Computed properties of CeGdCuO4 (Cmcm)

This crystal was built from LaGdCuO4 (I4mm; itself made from La2CuO4 by substitution) by rearranging the La and Gd atoms into a pattern of space group Cmcm, then replacing La by Ce.

How was it computed?
The DFT code relaxed the cell in PBEsol, with the DFT code's soft PAW datasets, plane waves to 420 eV, Gaussian smearing of 0.1 eV. A copy was also relaxed with the machine-learned potential MACE-MPA-0.

Computing times, on virtual CPUs of a shared Intel Xeon (Granite Rapids) server
Method | k-points | One run
PBEsol | 6×6×6 | 2.4 min on 8 CPUs
r2SCAN | 6×6×6 | 4.3 min on 4 CPUs
HSE06 | 3×3×3 | 4.5 min on 6 CPUs
MACE-MPA-0 | n/a | under 1 s on 1 CPU
One run is the wall time to compute the 14-atom cell from scratch, at fixed geometry with those k-points, plus any analysis of its bands, orbitals and charges, which differs between methods.

A machine-learned potential finds that this structure, once disturbed, distorts and gains at least 34 meV per atom. PBEsol: Without U the 4f levels lie too near the Fermi level. Bulk CeGdCuO4 was computed with parallel spins. At its relaxed geometry under PBEsol, one antiparallel start ends within 15 meV per magnetic atom, so the true order is left open.

Where are the atoms?
The crystal is orthorhombic (Cmcm). Its primitive cell in extended XYZ format, in Å:
14
Lattice="-3.898 -3.898 0 -3.8936 3.8936 0 1.9468 -1.9468 -5.8357" pbc="T T T"
O -3.897 -1.95 -5.795
O -0.001 -1.948 -5.795
O -1.95 -3.897 -5.795
O -1.948 -0.001 -5.795
O -5.836 -0.011 -2.877
O -1.955 0.006 -2.877
O -3.904 -1.943 -2.877
O -3.887 1.938 -2.877
Cu -1.947 1.947 -5.796
Cu -1.949 -1.949 -5.793
Ce -1.947 1.947 -1.642
Ce -3.896 -0.002 -4.112
Gd -1.949 -1.949 -1.672
Gd 0 0 -4.081

What does the calculation predict?
Formation energy (eV/atom): PBEsol gives −2.746, MACE-MPA-0 gives −2.845
Spin moment per atom (μB): PBEsol gives 1.07
Volume per atom (Å³): PBEsol gives 12.65, MACE-MPA-0 gives 13.21
Bulk modulus (GPa): MACE-MPA-0 gives 146

It has no band gap in PBEsol, and the states at the Fermi level are mainly Ce f.

What is known of its stability?
At 0 K, MACE-MPA-0 finds it unstable, with imaginary vibration at the zone centre (down to 130i cm⁻¹).